Crystal record: LiNa2SbSeS3 (Cm)

LiNa2SbSeS3 was derived from CsNa2SbSe4 (I-42m) by replacing 75% of the Se by S in an ordered pattern, then replacing Cs by Li.

Structure relaxed by r2SCAN in our DFT code. Also run on that structure: G0W0@r2SCAN (VASP). Relaxed separately: PBEsol (our DFT code).

Computing times, on virtual CPUs of a shared Intel Xeon server
Method | k-points | One run
r2SCAN (our DFT code) | 5×5×5 | 2.6 min on 1 CPU
PBEsol (our DFT code) | 5×5×5 | 77 s on 1 CPU
r2SCAN+SOC (our DFT code) | 5×5×5 | 2.8 min on 2 CPUs
HSE06 (our DFT code) | 3×3×3 | 2 min on 1 CPU
DD-PBE0 (VASP) | 3×3×3 | not given
G0W0@r2SCAN (VASP) | 2×2×2 | not given
evGW@r2SCAN (VASP) | 2×2×2 | not given
One run is the wall time to compute the 8-atom cell from scratch, at fixed geometry with those k-points, plus any analysis of its bands, orbitals and charges, which differs between methods. One run of DD-PBE0 (VASP) leaves out the run for its permittivity.

An atom moved by 1.0 Å as the cell relaxed, so its bonds may not be those that it was built with. The cell's proportions changed by 28% as it relaxed. The G0W0@r2SCAN gap is rough, as its basis and k-mesh aren't fully converged. Spin-orbit coupling is left out of the properties listed below, though the crystal holds Sb. The formation energy's elemental references include the S8 molecule.

{"space_group": "Cm (No. 8)", "abc_angstrom": [6.902, 10.475, 6.264], "angles": [90, 122.84, 90], "sites": [["Na", "4b", 0.3554, 0.2913, 0.5365], ["S", "4b", 0.2595, 0.3239, 0.9717], ["Se", "2a", 0.504, 0, 0.3206], ["S", "2a", 0.1619, 0, 0.5831], ["Sb", "2a", 0.5377, 0, 0.9474], ["Li", "2a", 0.0665, 0, 0.1326]]}

Method | Band gap (eV) | Formation energy (eV/atom) | Volume per atom (Å³) | Mean static permittivity
r2SCAN | 2.06 | −0.920 | 23.78 | 14.0
G0W0@r2SCAN | 3.44 | n/a | n/a | n/a
PBEsol | 1.52 | −0.759 | 22.71 | 13.8

In r2SCAN the gap is direct; the valence edge is mainly S p and Se p; the conduction edge is mainly S p and Sb s. evGW@r2SCAN tends to overestimate gaps. The self-consistent evGW@r2SCAN in the program VASP gives a band gap of 3.99 eV. The machine-learned potential PET-OMAD-S+D3(BJ) has no result, as it relaxes the crystal to another structure.

At 0 K, r2SCAN finds no imaginary vibration at the zone centre.